Relaxed structures: Ti2Ag3

Hydrostatic pressure was applied to Ti2Ag3. The atoms and the lattice relaxed at each pressure.

Ti2Ag3 (I4/mmm), spin-polarized, unstable to distortion according to a learned potential, relaxed in HSEsol:
{"group": "I4/mmm", "cell": {"a": 3.374, "c": 14.705}, "sites": [["Ag", "2a", 0, 0, 0], ["Ag", "4e", 0, 0, 0.2], ["Ti", "4e", 0, 0, 0.4004]]}

Ti2Ag3 (I4/mmm), at 5 GPa, spin-polarized, relaxed in r2SCAN:
{"group": "I4/mmm", "cell": {"a": 3.356, "c": 14.669}, "sites": [["Ag", "2a", 0, 0, 0], ["Ag", "4e", 0, 0, 0.1999], ["Ti", "4e", 0, 0, 0.4002]]}

Ti2Ag3 (I4/mmm), at 5 GPa, spin-polarized, relaxed in PBEsol:
{"group": "I4/mmm", "cell": {"a": 3.315, "c": 14.592}, "sites": [["Ag", "2a", 0, 0, 0], ["Ag", "4e", 0, 0, 0.1998], ["Ti", "4e", 0, 0, 0.3982]]}

Ti2Ag3 (I4/mmm), at 5 GPa, spin-polarized, relaxed in HSEsol:
{"group": "I4/mmm", "cell": {"a": 3.334, "c": 14.509}, "sites": [["Ag", "2a", 0, 0, 0], ["Ag", "4e", 0, 0, 0.2], ["Ti", "4e", 0, 0, 0.4001]]}

Ti2Ag3 (I4/mmm), at 5 GPa, spin-polarized, relaxed in HSE06:
{"group": "I4/mmm", "cell": {"a": 3.364, "c": 14.741}, "sites": [["Ag", "2a", 0, 0, 0], ["Ag", "4e", 0, 0, 0.1999], ["Ti", "4e", 0, 0, 0.4005]]}

Ti2Ag3 (I4/mmm), at 10 GPa, spin-polarized, relaxed in r2SCAN:
{"group": "I4/mmm", "cell": {"a": 3.32, "c": 14.509}, "sites": [["Ag", "2a", 0, 0, 0], ["Ag", "4e", 0, 0, 0.1999], ["Ti", "4e", 0, 0, 0.4001]]}

Ti2Ag3 (I4/mmm), at 10 GPa, spin-polarized, relaxed in PBEsol:
{"group": "I4/mmm", "cell": {"a": 3.281, "c": 14.456}, "sites": [["Ag", "2a", 0, 0, 0], ["Ag", "4e", 0, 0, 0.1998], ["Ti", "4e", 0, 0, 0.3982]]}

Ti2Ag3 (I4/mmm), at 10 GPa, spin-polarized, relaxed in HSEsol:
{"group": "I4/mmm", "cell": {"a": 3.3, "c": 14.352}, "sites": [["Ag", "2a", 0, 0, 0], ["Ag", "4e", 0, 0, 0.2], ["Ti", "4e", 0, 0, 0.4]]}

Ti2Ag3 (I4/mmm), at 10 GPa, spin-polarized, relaxed in HSE06:
{"group": "I4/mmm", "cell": {"a": 3.327, "c": 14.557}, "sites": [["Ag", "2a", 0, 0, 0], ["Ag", "4e", 0, 0, 0.1998], ["Ti", "4e", 0, 0, 0.4003]]}

Ti2Ag3 (I4/mmm), at 15 GPa, spin-polarized, relaxed in r2SCAN:
{"group": "I4/mmm", "cell": {"a": 3.289, "c": 14.372}, "sites": [["Ag", "2a", 0, 0, 0], ["Ag", "4e", 0, 0, 0.1998], ["Ti", "4e", 0, 0, 0.4]]}

Ti2Ag3 (I4/mmm), at 15 GPa, spin-polarized, relaxed in PBEsol:
{"group": "I4/mmm", "cell": {"a": 3.251, "c": 14.336}, "sites": [["Ag", "2a", 0, 0, 0], ["Ag", "4e", 0, 0, 0.1997], ["Ti", "4e", 0, 0, 0.3983]]}

Ti2Ag3 (I4/mmm), at 15 GPa, spin-polarized, relaxed in HSEsol:
{"group": "I4/mmm", "cell": {"a": 3.271, "c": 14.222}, "sites": [["Ag", "2a", 0, 0, 0], ["Ag", "4e", 0, 0, 0.1999], ["Ti", "4e", 0, 0, 0.3999]]}

Ti2Ag3 (I4/mmm), at 15 GPa, spin-polarized, relaxed in HSE06:
{"group": "I4/mmm", "cell": {"a": 3.295, "c": 14.402}, "sites": [["Ag", "2a", 0, 0, 0], ["Ag", "4e", 0, 0, 0.1998], ["Ti", "4e", 0, 0, 0.4002]]}
